Crystal record: Cu2FeH6 (Fm-3m)

This crystal was modelled from Mg2FeH6 (Fm-3m) by replacing Mg by Cu.

How was it computed?
GPAW relaxed the cell in PBE, with GPAW's PBE PAW data sets, plane waves to 550 eV, Gaussian smearing of 0.1 eV. A copy was also relaxed with the machine-learned potential MACE-MPA-0 and r2SCAN (GPAW).

Computing times, on virtual CPUs of a shared server
Method | k-points | One run
PBE (GPAW) | 8×8×8 | 1.7 min on 2 CPUs
r2SCAN (GPAW) | 8×8×8 | 4 min on 4 CPUs
MACE-MPA-0 | n/a | under 1 s on 1 CPU
One run is the wall time to compute the 9-atom cell from scratch, at fixed geometry with those k-points, plus any analysis of its bands, orbitals and charges, which differs between methods.

A machine-learned potential finds that this structure, once disturbed, distorts and gains at least 153 meV per atom. The density of states is a broadened average over interpolated bands, and can be 20% or more from the value at the Fermi level itself. Bulk Cu2FeH6 was computed with parallel spins. At its relaxed geometry under PBE, the lower of two antiparallel starts ends about 40 meV per magnetic atom higher, and no other order was tried.

What does the calculation predict?
Formation energy (eV/atom): PBE gives 0.331, MACE-MPA-0 gives 0.244
Spin moment per atom (μB): PBE gives 0.15, r2SCAN gives 0.18
Volume per atom (Å³): PBE gives 6.39, MACE-MPA-0 gives 5.95, r2SCAN gives 6.34
Density of states at E_F (states/eV per atom): PBE gives 0.49, r2SCAN gives 0.39

It has no band gap in PBE, and the states at the Fermi level are mainly Fe d and Cu d.

What is known of its stability?
At 0 K, PBE finds it unstable, with imaginary vibration at the zone centre (down to 580i cm⁻¹). In PBE it is unstable against its elements.

Where are the atoms?
The crystal is cubic (Fm-3m). Its primitive cell in POSCAR format:
Cu2FeH6
1.0
0 3.0635 3.0635
3.0635 0 3.0635
3.0635 3.0635 0
H Cu Fe
6 2 1
Direct
0.7432 0.2568 0.7432
0.2568 0.2568 0.7432
0.7432 0.7432 0.2568
0.2568 0.7432 0.2568
0.2568 0.7432 0.7432
0.7432 0.2568 0.2568
0.25 0.25 0.25
0.75 0.75 0.75
0 0 0